Relaxed structures: PuNiC2

Films of PuNiC2 with (010) faces were cut to different thicknesses. Each has the bulk's composition, and bare surfaces. Indices refer to the conventional cell of the ordered crystal (Amm2). The in-plane lattice was held at the bulk's, and all atoms relaxed.

The (010) surface of PuNiC2 (Amm2), 4.5 Å film, spin-polarized, relaxed in r2SCAN:
8
Lattice="6.092 0 0 0 3.7102 0 0 0 16.6476" pbc="T T F"
C 4.854 1.855 6.758
Pu 3.186 0 7.114
Ni 0.584 1.855 7.184
C 4.87 1.855 8.109
C 1.824 1.855 8.538
Pu 0.14 0 9.534
Ni 3.63 1.855 9.464
C 1.808 1.855 9.889
